Trigonal Ir2Pt3Ni2 from first principles

This crystal was modelled from Co2Pt3Ni2 (R3m; itself made from Co by substitution) by replacing Co by Ir.

Method
The geometry is from PBEsol (VASP, 500 eV cutoff) under symmetry constraints. Values from the machine-learned potential MACE-MPA-0 follow a separate relaxation.

Computing times, on virtual CPUs of a shared Intel Xeon server
Method | k-points | One run
PBEsol (VASP) | 15×15×15 | not given
MACE-MPA-0 | n/a | 1.1 s on 1 CPU
PBEsol+DMFT (w2dynamics) | 14×14×14 | 18 min on 16 CPUs
One run is the wall time to compute the 7-atom cell from scratch, at fixed geometry with those k-points, plus any analysis of its bands, orbitals and charges, which differs between methods. DMFT's k-points and times are for primitive cells, which can have fewer atoms, and one run covers its bands and all the iterations of its loop.

The density of states is a broadened average over interpolated bands, and can be 20% or more from the value at the Fermi level itself. The spins were started parallel, and another order may lie lower.

Structure
data_Ir2Pt3Ni2
_symmetry_space_group_name_H-M 'R3m'
_symmetry_Int_Tables_number 160
_cell_length_a 2.701
_cell_length_b 2.701
_cell_length_c 45.125
_cell_angle_alpha 90
_cell_angle_beta 90
_cell_angle_gamma 120
loop_
_atom_site_label
_atom_site_fract_x
_atom_site_fract_y
_atom_site_fract_z
Ir1 0 0 0.9957
Ir2 0 0 0.574
Ni1 0 0 0.285
Ni2 0 0 0.1441
Pt1 0 0 0.8565
Pt2 0 0 0.4318
Pt3 0 0 0.7129

Stability
At 0 K, MACE-MPA-0 finds no imaginary vibration at the zone centre. In PBEsol it is unstable against its elements.

Properties
Property | Method and value
Formation energy (eV/atom) | PBEsol gives 0.023, MACE-MPA-0 gives 0.021
Spin moment per atom (μB) | PBEsol gives 0.12
Volume per atom (Å³) | PBEsol gives 13.58, MACE-MPA-0 gives 14.14
Bulk modulus (GPa) | MACE-MPA-0 gives 269
Density of states at E_F (states/eV per atom) | PBEsol gives 1.49

It has no band gap in PBEsol, and the states at the Fermi level are mainly Ni d, Pt d and Ir d. Dynamical mean-field theory (PBEsol+DMFT in w2dynamics; U = 8.5 eV and J = 0.93 eV on Ni d) describes the paramagnet at 600 K. Such results depend on U and J. The paramagnet is a Fermi liquid. It has a mass enhancement of 1.3 and no large unscreened d moment.